Relaxed structures: IrAl

In IrAl, every Al atom was replaced by Ni, Cu, Ru or Pt. Each began in the structure of IrAl, and the atoms and the lattice relaxed within its symmetry.

IrAl (Pm-3m), relaxed in vdW-DF2 (VASP):
{"group": "Pm-3m", "cell": {"a": 3.076}, "sites": [["Al", "1b", 0.5, 0.5, 0.5], ["Ir", "1a", 0, 0, 0]]}

IrNi (Pm-3m), unstable to distortion according to a learned potential, relaxed in vdW-DF2 (VASP):
{"group": "Pm-3m", "cell": {"a": 3.022}, "sites": [["Ir", "1a", 0, 0, 0], ["Ni", "1b", 0.5, 0.5, 0.5]]}

IrNi (Pm-3m), unstable to distortion according to a learned potential, relaxed in HSE12 (our DFT code) (doubtful: a missing or small moment may come from starting with too little spin, or none):
{"group": "Pm-3m", "cell": {"a": 2.889}, "sites": [["Ir", "1a", 0, 0, 0], ["Ni", "1b", 0.5, 0.5, 0.5]]}

IrCu (Pm-3m), unstable to distortion according to a learned potential, relaxed in vdW-DF2 (VASP):
{"group": "Pm-3m", "cell": {"a": 3.072}, "sites": [["Cu", "1b", 0.5, 0.5, 0.5], ["Ir", "1a", 0, 0, 0]]}

IrCu (Pm-3m), unstable to distortion according to a learned potential, relaxed in LDA (VASP):
{"group": "Pm-3m", "cell": {"a": 2.923}, "sites": [["Cu", "1b", 0.5, 0.5, 0.5], ["Ir", "1a", 0, 0, 0]]}

IrCu (Pm-3m), unstable to distortion according to a learned potential, relaxed in HSE06 (our DFT code):
{"group": "Pm-3m", "cell": {"a": 2.948}, "sites": [["Cu", "1b", 0.5, 0.5, 0.5], ["Ir", "1a", 0, 0, 0]]}

IrCu (Pm-3m), unstable to distortion according to a learned potential, relaxed in HSE12 (our DFT code):
{"group": "Pm-3m", "cell": {"a": 2.945}, "sites": [["Cu", "1b", 0.5, 0.5, 0.5], ["Ir", "1a", 0, 0, 0]]}

IrRu (Pm-3m), spin-polarized, unstable to distortion according to a learned potential, relaxed in r2SCAN (our DFT code):
{"group": "Pm-3m", "cell": {"a": 3.086}, "sites": [["Ir", "1a", 0, 0, 0], ["Ru", "1b", 0.5, 0.5, 0.5]]}

IrRu (Pm-3m), spin-polarized, unstable to distortion according to a learned potential, relaxed in PBEsol (our DFT code):
{"group": "Pm-3m", "cell": {"a": 3.05}, "sites": [["Ir", "1a", 0, 0, 0], ["Ru", "1b", 0.5, 0.5, 0.5]]}

IrRu (Pm-3m), spin-polarized, unstable to distortion according to a learned potential, relaxed in vdW-DF2 (VASP) (doubtful):
{"group": "Pm-3m", "cell": {"a": 3.182}, "sites": [["Ir", "1a", 0, 0, 0], ["Ru", "1b", 0.5, 0.5, 0.5]]}

IrRu (Pm-3m), spin-polarized, unstable to distortion according to a learned potential, relaxed in HSE06 (our DFT code) (doubtful):
{"group": "Pm-3m", "cell": {"a": 3.091}, "sites": [["Ir", "1a", 0, 0, 0], ["Ru", "1b", 0.5, 0.5, 0.5]]}

IrRu (Pm-3m), spin-polarized, unstable to distortion according to a learned potential, relaxed in HSE12 (our DFT code) (doubtful):
{"group": "Pm-3m", "cell": {"a": 3.124}, "sites": [["Ir", "1a", 0, 0, 0], ["Ru", "1b", 0.5, 0.5, 0.5]]}

IrPt (Pm-3m), unstable to distortion according to a learned potential, relaxed in vdW-DF2 (VASP):
{"group": "Pm-3m", "cell": {"a": 3.237}, "sites": [["Ir", "1a", 0, 0, 0], ["Pt", "1b", 0.5, 0.5, 0.5]]}

IrPt (Pm-3m), unstable to distortion according to a learned potential, relaxed in LDA (VASP):
{"group": "Pm-3m", "cell": {"a": 3.087}, "sites": [["Ir", "1a", 0, 0, 0], ["Pt", "1b", 0.5, 0.5, 0.5]]}

IrPt (Pm-3m), unstable to distortion according to a learned potential, relaxed in HSE06 (our DFT code):
{"group": "Pm-3m", "cell": {"a": 3.097}, "sites": [["Ir", "1a", 0, 0, 0], ["Pt", "1b", 0.5, 0.5, 0.5]]}

IrPt (Pm-3m), unstable to distortion according to a learned potential, relaxed in HSE12 (our DFT code):
{"group": "Pm-3m", "cell": {"a": 3.092}, "sites": [["Ir", "1a", 0, 0, 0], ["Pt", "1b", 0.5, 0.5, 0.5]]}

IrNi (Pm-3m), held on the lattice of IrAl, spin-polarized, relaxed in r2SCAN (our DFT code):
{"group": "Pm-3m", "cell": {"a": 2.993}, "sites": [["Ir", "1a", 0, 0, 0], ["Ni", "1b", 0.5, 0.5, 0.5]]}

IrNi (Pm-3m), held on the lattice of IrAl, spin-polarized, relaxed in PBEsol (our DFT code):
{"group": "Pm-3m", "cell": {"a": 2.989}, "sites": [["Ir", "1a", 0, 0, 0], ["Ni", "1b", 0.5, 0.5, 0.5]]}

IrNi (Pm-3m), held on the lattice of IrAl, spin-polarized, relaxed in vdW-DF2 (VASP):
{"group": "Pm-3m", "cell": {"a": 3.076}, "sites": [["Ir", "1a", 0, 0, 0], ["Ni", "1b", 0.5, 0.5, 0.5]]}

IrNi (Pm-3m), held on the lattice of IrAl, spin-polarized, relaxed in LDA (VASP):
{"group": "Pm-3m", "cell": {"a": 2.978}, "sites": [["Ir", "1a", 0, 0, 0], ["Ni", "1b", 0.5, 0.5, 0.5]]}

IrNi (Pm-3m), held on the lattice of IrAl, spin-polarized, relaxed in HSE06 (our DFT code) (doubtful):
{"group": "Pm-3m", "cell": {"a": 2.984}, "sites": [["Ir", "1a", 0, 0, 0], ["Ni", "1b", 0.5, 0.5, 0.5]]}

IrNi (Pm-3m), held on the lattice of IrAl, spin-polarized, relaxed in HSE12 (our DFT code) (doubtful):
{"group": "Pm-3m", "cell": {"a": 2.979}, "sites": [["Ir", "1a", 0, 0, 0], ["Ni", "1b", 0.5, 0.5, 0.5]]}
